Relaxed structures: CrP

Films of CrP with (010) faces were cut to different thicknesses. Each has the bulk's composition, and bare surfaces. The in-plane lattice was held at the bulk's, and all atoms relaxed.

The (010) surface of CrP (Pnma), 4.5 Å film, relaxed in PBEsol (doubtful):
12
Lattice="5.8896 0 0 0 5.2796 0 0 0 16.018" pbc="T T F"
P 0.305 1.714 6.448
P 2.64 4.354 6.448
Cr 4.057 2.591 6.75
Cr 4.777 5.23 6.75
Cr 1.021 0.082 8.009
P 3.205 0.863 8.009
Cr 1.924 2.722 8.009
P 5.629 3.503 8.009
Cr 4.057 2.591 9.268
Cr 4.777 5.23 9.268
P 0.305 1.714 9.57
P 2.64 4.354 9.57

The (010) surface of CrP (Pnma), 6.0 Å film, relaxed in PBEsol (doubtful):
16
Lattice="5.8896 0 0 0 5.2796 0 0 0 17.5271" pbc="T T F"
P 0.31 1.718 6.516
P 2.635 4.358 6.516
Cr 4.08 2.619 6.708
Cr 4.755 5.258 6.708
Cr 1.088 0.059 8.021
P 3.275 0.936 7.981
Cr 1.857 2.699 8.021
P 5.559 3.575 7.981
P 0.331 1.704 9.546
Cr 4.033 2.581 9.506
P 2.614 4.344 9.546
Cr 4.802 5.221 9.506
Cr 1.135 0.021 10.819
Cr 1.81 2.661 10.819
P 3.255 0.922 11.011
P 5.58 3.561 11.011

The (010) surface of CrP (Pnma), 7.5 Å film, relaxed in PBEsol (doubtful):
20
Lattice="5.8896 0 0 0 5.2796 0 0 0 19.0361" pbc="T T F"
P 0.308 1.713 6.505
P 2.636 4.353 6.505
Cr 4.075 2.61 6.696
Cr 4.759 5.25 6.696
Cr 1.074 0.043 7.99
P 3.28 0.925 7.987
Cr 1.871 2.683 7.99
P 5.554 3.565 7.987
P 0.389 1.67 9.518
Cr 4.069 2.581 9.518
P 2.556 4.31 9.518
Cr 4.765 5.221 9.518
Cr 1.074 0.043 11.046
P 3.28 0.925 11.049
Cr 1.871 2.683 11.046
P 5.554 3.565 11.049
Cr 4.075 2.61 12.34
Cr 4.759 5.25 12.34
P 0.308 1.713 12.531
P 2.636 4.353 12.531

The (010) surface of CrP (Pnma), 9.1 Å film, relaxed in PBEsol (doubtful):
24
Lattice="5.8896 0 0 0 5.2796 0 0 0 20.5451" pbc="T T F"
P 0.304 1.726 6.494
P 2.641 4.366 6.494
Cr 4.074 2.621 6.703
Cr 4.761 5.261 6.703
Cr 1.077 0.06 7.982
P 3.272 0.933 7.98
Cr 1.868 2.7 7.982
P 5.562 3.573 7.98
P 0.39 1.681 9.523
Cr 4.067 2.598 9.49
P 2.555 4.321 9.523
Cr 4.768 5.238 9.49
P 3.334 0.959 11.022
P 5.5 3.599 11.022
Cr 1.122 0.042 11.055
Cr 1.823 2.681 11.055
P 0.328 1.706 12.565
Cr 4.022 2.579 12.563
P 2.617 4.346 12.565
Cr 4.813 5.219 12.563
Cr 1.129 0.019 13.842
Cr 1.816 2.659 13.842
P 3.249 0.913 14.051
P 5.585 3.553 14.051
